Computed properties of CdZn4S3Te2 (Imm2)

The starting structure is that of ZnS (F-43m), with 2/5 of the S replaced by Te and 1/5 of the Zn replaced by Cd in one ordered arrangement.

How was it computed?
Structure relaxed by r2SCAN in the program VASP. Also run on that structure: the hybrid HSE06 (VASP). Relaxed separately: PBEsol (VASP).

Computing times, on virtual CPUs of a shared Intel Xeon server
Method | k-points | One run
r2SCAN (VASP) | 7×7×7 | 3.6 min on 8 CPUs
PBEsol (VASP) | 7×7×7 | 3.6 min on 2 CPUs
SCAN (VASP) | 7×7×7 | 14 min on 4 CPUs
HLE17 (VASP) | 7×7×7 | 6.3 min on 4 CPUs
TPSSh (VASP) | 4×4×4 | 15 min on 16 CPUs
HSE06 (VASP) | 4×4×4 | 14 min on 16 CPUs
One run is the wall time to compute the 10-atom cell from scratch, at fixed geometry with those k-points, plus any analysis of its bands, orbitals and charges, which differs between methods.

Spin-orbit coupling is left out of the properties listed below, though the crystal holds Te. The formation energy's elemental references include the S8 molecule.

Where are the atoms?
The crystal is orthorhombic (Imm2). Its primitive cell in extended XYZ format, in Å:
10
Lattice="0 -4.0677 0 -4.1034 0 0 2.0517 -2.0339 -14.4071" pbc="T T T"
S -2.052 -4.068 -9.929
S 0 -2.034 -7.479
S 0 -2.034 -1.218
Zn -2.052 -2.034 -14.379
Zn 0 -4.068 -11.164
Zn -2.052 -2.034 -8.696
Zn 0 -4.068 -6.226
Cd -2.052 -2.034 -2.737
Te -2.052 -4.068 -4.63
Te 0 -2.034 -12.78

What does the calculation predict?
Property | r2SCAN | HSE06 | PBEsol
Band gap (eV) | 1.12 | 1.58 | 0.63
Formation energy (eV/atom) | −0.729 | n/a | −0.564
Volume per atom (Å³) | 24.05 | n/a | 23.56
Harmonic-mean electron mass (m_e) | 0.154 | n/a | 0.112
Harmonic-mean hole mass (m_e) | 0.53 | n/a | 0.50

In r2SCAN the gap is indirect; the valence edge is mainly Te p; the conduction edge is mainly Zn s and S s.

What is known of its stability?
At 0 K, the machine-learned potential PET-OMAD-S finds no imaginary vibration in a supercell of 40 atoms.